Crystal record: HfAg3 (P4/nmm)

HfAg3 was built from TiAg3 (P4/nmm) by replacing Ti by Hf.

VASP relaxed the cell in r2SCAN, with PBE PAW potentials (Ag, Hf_pv), a 450 eV cutoff, Gaussian smearing of 0.1 eV. That geometry also served for the hybrid HSE06 (VASP). A copy was also relaxed with PBEsol (VASP) and the machine-learned potential PET-MAD-S 1.6.

Computing times, on virtual CPUs of a shared Intel Xeon server
Method | k-points | One run
r2SCAN (VASP) | 13×13×2 | not given
r2SCAN (GPAW) | 13×13×2 | 4.1 min on 8 CPUs
PBEsol (VASP) | 13×13×2 | not given
OFR2 (VASP) | 13×13×2 | not given
LAK (VASP) | 13×13×2 | not given
HSE06 (VASP) | 10×10×2 | not given
PET-MAD-S 1.6 | n/a | under 1 s on 1 CPU
One run is the wall time to compute the 8-atom cell from scratch, at fixed geometry with those k-points, plus any analysis of its bands, orbitals and charges, which differs between methods. HSE06 (VASP) takes its exact exchange from every second k-point along each axis.

HSE06 tends to make a metal's bands too wide and its moments too large, so a GGA is often nearer to measurement. The density of states is a broadened average over interpolated bands, and can be 20% or more from the value at the Fermi level itself.

The crystal is tetragonal (P4/nmm). Its primitive cell in extended XYZ format, in Å:
8
Lattice="3.0373 0 0 0 3.0373 0 0 0 16.0925" pbc="T T T"
Hf 1.519 0 1.065
Hf 0 1.519 15.027
Ag 1.519 0 5.171
Ag 0 1.519 10.922
Ag 1.519 0 9.008
Ag 0 1.519 7.085
Ag 1.519 0 12.867
Ag 0 1.519 3.226

At 0 K, PET-MAD-S 1.6 finds no imaginary vibration in a supercell of 32 atoms.

Method | Formation energy (eV/atom) | Volume per atom (Å³) | Bulk modulus (GPa) | Density of states at E_F (states/eV per atom)
r2SCAN | −0.022 | 18.56 | n/a | 0.41
HSE06 | n/a | n/a | n/a | 0.31
PBEsol | −0.029 | 17.89 | n/a | 0.46
PET-MAD-S 1.6 | −0.029 | 18.52 | 90 | n/a

It has no band gap in r2SCAN, and the states at the Fermi level are mainly Hf d, Ag p and Ag d. It has none in HSE06 either.